Relaxed structures: Ta2Si

In Ta2Si, every Ta atom was replaced by V or Ge. Each began in the structure of Ta2Si, and the atoms and the lattice relaxed within its symmetry.

Ta2Si (I4/mcm), relaxed in SG4 (VASP):
{"group": "I4/mcm", "cell": {"a": 6.144, "c": 5.04}, "sites": [["Si", "4a", 0, 0, 0.25], ["Ta", "8h", 0.1631, 0.3369, 0.5]]}

V2Si (I4/mcm), relaxed in PBEsol (Quantum ESPRESSO):
{"group": "I4/mcm", "cell": {"a": 5.677, "c": 4.808}, "sites": [["Si", "4a", 0, 0, 0.25], ["V", "8h", 0.155, 0.345, 0.5]]}

V2Si (I4/mcm), relaxed in SG4 (VASP):
{"group": "I4/mcm", "cell": {"a": 5.691, "c": 4.805}, "sites": [["Si", "4a", 0, 0, 0.25], ["V", "8h", 0.1557, 0.3443, 0.5]]}

Ge2Si (I4/mcm), unstable to distortion according to a learned potential, relaxed in r2SCAN (VASP):
{"group": "I4/mcm", "cell": {"a": 6.366, "c": 5.225}, "sites": [["Ge", "8h", 0.146, 0.354, 0.5], ["Si", "4a", 0, 0, 0.25]]}

Ge2Si (I4/mcm), unstable to distortion according to a learned potential, relaxed in PBEsol (Quantum ESPRESSO):
{"group": "I4/mcm", "cell": {"a": 6.345, "c": 5.174}, "sites": [["Ge", "8h", 0.1476, 0.3524, 0], ["Si", "4a", 0, 0, 0.25]]}

Ge2Si (I4/mcm), unstable to distortion according to a learned potential, relaxed in SG4 (VASP):
{"group": "I4/mcm", "cell": {"a": 6.316, "c": 5.145}, "sites": [["Ge", "8h", 0.148, 0.352, 0], ["Si", "4a", 0, 0, 0.25]]}

V2Si (I4/mcm), held on the lattice of Ta2Si, relaxed in r2SCAN (VASP):
{"group": "I4/mcm", "cell": {"a": 6.173, "c": 5.052}, "sites": [["Si", "4a", 0, 0, 0.25], ["V", "8h", 0.165, 0.335, 0.5]]}

V2Si (I4/mcm), held on the lattice of Ta2Si, relaxed in PBEsol (Quantum ESPRESSO):
{"group": "I4/mcm", "cell": {"a": 6.135, "c": 5.036}, "sites": [["Si", "4a", 0, 0, 0.25], ["V", "8h", 0.1636, 0.3364, 0.5]]}

V2Si (I4/mcm), held on the lattice of Ta2Si, relaxed in SG4 (VASP):
{"group": "I4/mcm", "cell": {"a": 6.144, "c": 5.04}, "sites": [["Si", "4a", 0, 0, 0.25], ["V", "8h", 0.1639, 0.3361, 0.5]]}
